Relaxed structures: InAlAsSb

In InAlAsSb, every As atom was replaced by N or P. Each began in the structure of InAlAsSb, and the atoms and the lattice relaxed within its symmetry.

InAlAsSb (P3m1), relaxed in PBEsol (VASP):
{"group": "P3m1", "cell": {"a": 4.322, "c": 7.091}, "sites": [["Al", "1a", 0, 0, 0.0146], ["As", "1a", 0, 0, 0.3628], ["In", "1b", "1/3", "2/3", 0.4879], ["Sb", "1b", "1/3", "2/3", 0.8857]]}

InAlNSb (P3m1), relaxed in PBE (GPAW):
{"group": "P3m1", "cell": {"a": 3.931, "c": 6.609}, "sites": [["Al", "1a", 0, 0, 0.0732], ["In", "1b", "1/3", "2/3", 0.4424], ["N", "1a", 0, 0, 0.3575], ["Sb", "1b", "1/3", "2/3", 0.8779]]}

InAlPSb (P3m1), relaxed in PBEsol (VASP):
{"group": "P3m1", "cell": {"a": 4.248, "c": 6.967}, "sites": [["Al", "1a", 0, 0, 0.0226], ["In", "1b", "1/3", "2/3", 0.4805], ["P", "1a", 0, 0, 0.3633], ["Sb", "1b", "1/3", "2/3", 0.8845]]}

InAlPSb (P3m1), held on the lattice of InAlAsSb, relaxed in PBEsol (VASP):
{"group": "P3m1", "cell": {"a": 4.324, "c": 7.088}, "sites": [["Al", "1a", 0, 0, 0.0227], ["In", "1b", "1/3", "2/3", 0.4803], ["P", "1a", 0, 0, 0.3625], ["Sb", "1b", "1/3", "2/3", 0.8856]]}

InAlPSb (P3m1), held on the lattice of InAlAsSb, relaxed in PBE (GPAW):
{"group": "P3m1", "cell": {"a": 4.374, "c": 7.174}, "sites": [["Al", "1a", 0, 0, 0.0226], ["In", "1b", "1/3", "2/3", 0.4804], ["P", "1a", 0, 0, 0.3611], ["Sb", "1b", "1/3", "2/3", 0.887]]}
